Relaxed structures: C16H10HgN4O2

In C16H10HgN4O2, every Hg atom was replaced by Zn or Cd. Each began in the structure of C16H10HgN4O2, and the atoms and the lattice relaxed within its symmetry.

C16H10HgN4O2 (P-1), relaxed in rVV10:
{"group": "P-1", "cell": {"a": 4.592, "b": 7.355, "c": 10.76, "alpha": 108.24, "beta": 95.97, "gamma": 95.92}, "sites": [["C", "2i", 0.1274, 0.0046, 0.8489], ["C", "2i", 0.1851, 0.0288, 0.7231], ["C", "2i", 0.2182, 0.4847, 0.3191], ["C", "2i", 0.297, 0.5051, 0.2004], ["C", "2i", 0.3189, 0.3435, 0.3662], ["C", "2i", 0.4156, 0.7603, 0.8244], ["C", "2i", 0.4758, 0.3828, 0.1295], ["C", "2i", 0.4944, 0.7793, 0.7038], ["H", "2i", 0.0161, 0.9024, 0.0937], ["H", "2i", 0.0736, 0.5803, 0.3724], ["H", "2i", 0.2127, 0.6169, 0.1661], ["H", "2i", 0.2585, 0.3274, 0.4582], ["H", "2i", 0.4592, 0.6074, 0.9629], ["Hg", "1f", 0.5, 0, 0.5], ["N", "2i", 0.2369, 0.8796, 0.8969], ["N", "2i", 0.3816, 0.9179, 0.6591], ["O", "2i", 0.0682, 0.1444, 0.675]]}

C16H10CdN4O2 (P-1), relaxed in r2SCAN+D3(BJ):
{"group": "P-1", "cell": {"a": 3.757, "b": 8.663, "c": 10.614, "alpha": 101.15, "beta": 100.01, "gamma": 96.12}, "sites": [["C", "2i", 0.0472, 0.4797, 0.8184], ["C", "2i", 0.0891, 0.3924, 0.3642], ["C", "2i", 0.1409, 0.5218, 0.3084], ["C", "2i", 0.1676, 0.7401, 0.7034], ["C", "2i", 0.2912, 0.6106, 0.8877], ["C", "2i", 0.3038, 0.0184, 0.1594], ["C", "2i", 0.3631, 0.7411, 0.8309], ["C", "2i", 0.4884, 0.0164, 0.2897], ["Cd", "1b", 0, 0, 0.5], ["H", "2i", 0.0031, 0.623, 0.1397], ["H", "2i", 0.0936, 0.9205, 0.106], ["H", "2i", 0.2341, 0.3922, 0.4617], ["H", "2i", 0.33, 0.6267, 0.3611], ["H", "2i", 0.4405, 0.6165, 0.9858], ["N", "2i", 0.2402, 0.8665, 0.6482], ["N", "2i", 0.3789, 0.1341, 0.1017], ["O", "2i", 0.409, 0.9055, 0.3501]]}

C16H10CdN4O2 (P-1), relaxed in HSE06+D3(BJ):
{"group": "P-1", "cell": {"a": 3.84, "b": 8.605, "c": 10.588, "alpha": 76.88, "beta": 79.9, "gamma": 84.04}, "sites": [["C", "2i", 0.1408, 0.9813, 0.1598], ["C", "2i", 0.1696, 0.518, 0.6921], ["C", "2i", 0.1964, 0.9856, 0.2901], ["C", "2i", 0.2309, 0.5179, 0.8186], ["C", "2i", 0.2784, 0.3883, 0.6362], ["C", "2i", 0.4065, 0.3883, 0.8874], ["C", "2i", 0.4647, 0.7423, 0.1696], ["C", "2i", 0.4672, 0.2569, 0.7037], ["Cd", "1f", 0.5, 0, 0.5], ["H", "2i", 0.0165, 0.9218, 0.8933], ["H", "2i", 0.0326, 0.6223, 0.6396], ["H", "2i", 0.1379, 0.621, 0.8608], ["H", "2i", 0.2308, 0.3874, 0.5387], ["H", "2i", 0.4573, 0.3834, 0.9855], ["N", "2i", 0.2733, 0.8659, 0.1026], ["N", "2i", 0.4064, 0.8706, 0.351], ["O", "2i", 0.0584, 0.096, 0.3501]]}
